Relaxed structures: Cs2AgBiBr6

Hydrostatic pressure was applied to Cs2AgBiBr6. The atoms and the lattice relaxed at each pressure.

Cs2AgBiBr6 (Fm-3m), relaxed in BLYP (Quantum ESPRESSO):
{"group": "Fm-3m", "cell": {"a": 11.774}, "sites": [["Ag", "4a", 0, 0, 0], ["Bi", "4b", 0, 0, 0.5], ["Br", "24e", 0, 0, 0.2507], ["Cs", "8c", 0.25, 0.25, 0.25]]}

Cs2AgBiBr6 (Fm-3m), relaxed in TM (VASP):
{"group": "Fm-3m", "cell": {"a": 11.226}, "sites": [["Ag", "4a", 0, 0, 0], ["Bi", "4b", 0, 0, 0.5], ["Br", "24e", 0, 0, 0.2469], ["Cs", "8c", 0.25, 0.25, 0.25]]}

Cs2AgBiBr6 (Fm-3m), relaxed in LDA (SIESTA):
{"group": "Fm-3m", "cell": {"a": 11.036}, "sites": [["Ag", "4a", 0, 0, 0], ["Bi", "4b", 0, 0, 0.5], ["Br", "24e", 0, 0, 0.2443], ["Cs", "8c", 0.25, 0.25, 0.25]]}

Cs2AgBiBr6 (Fm-3m), at 2 GPa, relaxed in HSE06 (VASP):
{"group": "Fm-3m", "cell": {"a": 11.129}, "sites": [["Ag", "4a", 0, 0, 0], ["Bi", "4b", 0, 0, 0.5], ["Br", "24e", 0, 0, 0.2477], ["Cs", "8c", 0.25, 0.25, 0.25]]}

Cs2AgBiBr6 (Fm-3m), at 2 GPa, relaxed in PBEsol (VASP):
{"group": "Fm-3m", "cell": {"a": 10.958}, "sites": [["Ag", "4a", 0, 0, 0], ["Bi", "4b", 0, 0, 0.5], ["Br", "24e", 0, 0, 0.2447], ["Cs", "8c", 0.25, 0.25, 0.25]]}

Cs2AgBiBr6 (Fm-3m), at 2 GPa, relaxed in BLYP (Quantum ESPRESSO):
{"group": "Fm-3m", "cell": {"a": 11.417}, "sites": [["Ag", "4a", 0, 0, 0], ["Bi", "4b", 0, 0, 0.5], ["Br", "24e", 0, 0, 0.2478], ["Cs", "8c", 0.25, 0.25, 0.25]]}

Cs2AgBiBr6 (Fm-3m), at 2 GPa, relaxed in TM (VASP):
{"group": "Fm-3m", "cell": {"a": 10.997}, "sites": [["Ag", "4a", 0, 0, 0], ["Bi", "4b", 0, 0, 0.5], ["Br", "24e", 0, 0, 0.2455], ["Cs", "8c", 0.25, 0.25, 0.25]]}

Cs2AgBiBr6 (Fm-3m), at 2 GPa, relaxed in LDA (SIESTA):
{"group": "Fm-3m", "cell": {"a": 10.85}, "sites": [["Ag", "4a", 0, 0, 0], ["Bi", "4b", 0, 0, 0.5], ["Br", "24e", 0, 0, 0.2435], ["Cs", "8c", 0.25, 0.25, 0.25]]}

Cs2AgBiBr6 (Fm-3m), at 4 GPa, relaxed in HSE06 (VASP):
{"group": "Fm-3m", "cell": {"a": 10.931}, "sites": [["Ag", "4a", 0, 0, 0], ["Bi", "4b", 0, 0, 0.5], ["Br", "24e", 0, 0, 0.2464], ["Cs", "8c", 0.25, 0.25, 0.25]]}

Cs2AgBiBr6 (Fm-3m), at 4 GPa, relaxed in PBEsol (VASP):
{"group": "Fm-3m", "cell": {"a": 10.784}, "sites": [["Ag", "4a", 0, 0, 0], ["Bi", "4b", 0, 0, 0.5], ["Br", "24e", 0, 0, 0.244], ["Cs", "8c", 0.25, 0.25, 0.25]]}

Cs2AgBiBr6 (Fm-3m), at 4 GPa, relaxed in BLYP (Quantum ESPRESSO):
{"group": "Fm-3m", "cell": {"a": 11.18}, "sites": [["Ag", "4a", 0, 0, 0], ["Bi", "4b", 0, 0, 0.5], ["Br", "24e", 0, 0, 0.2464], ["Cs", "8c", 0.25, 0.25, 0.25]]}

Cs2AgBiBr6 (Fm-3m), at 4 GPa, relaxed in TM (VASP):
{"group": "Fm-3m", "cell": {"a": 10.827}, "sites": [["Ag", "4a", 0, 0, 0], ["Bi", "4b", 0, 0, 0.5], ["Br", "24e", 0, 0, 0.2447], ["Cs", "8c", 0.25, 0.25, 0.25]]}

Cs2AgBiBr6 (Fm-3m), at 4 GPa, relaxed in LDA (SIESTA):
{"group": "Fm-3m", "cell": {"a": 10.703}, "sites": [["Ag", "4a", 0, 0, 0], ["Bi", "4b", 0, 0, 0.5], ["Br", "24e", 0, 0, 0.243], ["Cs", "8c", 0.25, 0.25, 0.25]]}

Cs2AgBiBr6 (Fm-3m), at 6 GPa, relaxed in HSE06 (VASP):
{"group": "Fm-3m", "cell": {"a": 10.776}, "sites": [["Ag", "4a", 0, 0, 0], ["Bi", "4b", 0, 0, 0.5], ["Br", "24e", 0, 0, 0.2456], ["Cs", "8c", 0.25, 0.25, 0.25]]}

Cs2AgBiBr6 (Fm-3m), at 6 GPa, relaxed in PBEsol (VASP):
{"group": "Fm-3m", "cell": {"a": 10.645}, "sites": [["Ag", "4a", 0, 0, 0], ["Bi", "4b", 0, 0, 0.5], ["Br", "24e", 0, 0, 0.2435], ["Cs", "8c", 0.25, 0.25, 0.25]]}

Cs2AgBiBr6 (Fm-3m), at 6 GPa, relaxed in BLYP (Quantum ESPRESSO):
{"group": "Fm-3m", "cell": {"a": 10.999}, "sites": [["Ag", "4a", 0, 0, 0], ["Bi", "4b", 0, 0, 0.5], ["Br", "24e", 0, 0, 0.2455], ["Cs", "8c", 0.25, 0.25, 0.25]]}

Cs2AgBiBr6 (Fm-3m), at 6 GPa, relaxed in TM (VASP):
{"group": "Fm-3m", "cell": {"a": 10.688}, "sites": [["Ag", "4a", 0, 0, 0], ["Bi", "4b", 0, 0, 0.5], ["Br", "24e", 0, 0, 0.2442], ["Cs", "8c", 0.25, 0.25, 0.25]]}

Cs2AgBiBr6 (Fm-3m), at 6 GPa, relaxed in LDA (SIESTA):
{"group": "Fm-3m", "cell": {"a": 10.58}, "sites": [["Ag", "4a", 0, 0, 0], ["Bi", "4b", 0, 0, 0.5], ["Br", "24e", 0, 0, 0.2427], ["Cs", "8c", 0.25, 0.25, 0.25]]}
